Relaxed structures: GaAlN2

One point defect at a time was put into GaAlN2: N vacancy (next to 4 Ga); Ga vacancy (site 1 of 2); Al-on-Ga antisite (site 1 of 2). The perfect cell has 32 atoms. Its lattice was held, and the atoms relaxed.

A neutral N vacancy (next to 4 Ga) in GaAlN2 (P3m1), 32-atom cell, spin-polarized, relaxed in PBE (VASP):
{"group": "P3m1", "cell": {"a": 6.345, "c": 10.276}, "sites": [["Al", "1a", 0, 0, 0.2524], ["Al", "1b", "1/3", "2/3", 0.4948], ["Al", "3d", 0.3333, 0.1666, 0.495], ["Al", "3d", 0.5001, 0.0002, 0.2513], ["Ga", "1a", 0, 0, 0.7477], ["Ga", "1b", "1/3", "2/3", 0.0034], ["Ga", "3d", 0.0015, 0.5007, 0.7475], ["Ga", "3d", 0.3197, 0.1599, 0.9999], ["N", "1a", 0, 0, 0.4389], ["N", "1b", "1/3", "2/3", 0.1966], ["N", "1b", "1/3", "2/3", 0.6804], ["N", "3d", 0.0002, 0.5001, 0.939], ["N", "3d", 0.3324, 0.1662, 0.196], ["N", "3d", 0.3333, 0.1666, 0.6822], ["N", "3d", 0.5002, 0.0003, 0.4382]]}

A neutral Ga vacancy (site 1 of 2) in GaAlN2 (P3m1), 32-atom cell, spin-polarized, relaxed in PBE (VASP):
{"group": "P3m1", "cell": {"a": 6.345, "c": 10.276}, "sites": [["Al", "1a", 0, 0, 0.2498], ["Al", "1b", "1/3", "2/3", 0.494], ["Al", "3d", 0.0007, 0.5004, 0.2515], ["Al", "3d", 0.3345, 0.1672, 0.4931], ["Ga", "1b", "1/3", "2/3", 0.0039], ["Ga", "3d", 0.0042, 0.5021, 0.7487], ["Ga", "3d", 0.3341, 0.167, 0.0015], ["N", "1a", 0, 0, 0.4384], ["N", "1a", 0, 0, 0.9597], ["N", "1b", "1/3", "2/3", 0.1954], ["N", "1b", "1/3", "2/3", 0.6808], ["N", "3d", 0.0008, 0.5004, 0.9398], ["N", "3d", 0.0018, 0.5009, 0.436], ["N", "3d", 0.3349, 0.1674, 0.1973], ["N", "3d", 0.3642, 0.1821, 0.6761]]}

A neutral Al-on-Ga antisite (site 1 of 2) in GaAlN2 (P3m1), 32-atom cell, relaxed in PBE (VASP):
{"group": "P3m1", "cell": {"a": 6.345, "c": 10.276}, "sites": [["Al", "1a", 0, 0, 0.2525], ["Al", "1a", 0, 0, 0.7452], ["Al", "1b", "1/3", "2/3", 0.4952], ["Al", "3d", 0.3328, 0.1664, 0.4965], ["Al", "3d", 0.5002, 0.0004, 0.2524], ["Ga", "1b", "1/3", "2/3", 0.0029], ["Ga", "3d", 0.3319, 0.1659, 0.0017], ["Ga", "3d", 0.5, 0.0001, 0.7459], ["N", "1a", 0, 0, 0.4384], ["N", "1a", 0, 0, 0.9326], ["N", "1b", "1/3", "2/3", 0.1966], ["N", "1b", "1/3", "2/3", 0.6807], ["N", "3d", 0.0001, 0.5, 0.9385], ["N", "3d", 0.3259, 0.1629, 0.6828], ["N", "3d", 0.3328, 0.1664, 0.1955], ["N", "3d", 0.5003, 0.0006, 0.4387]]}
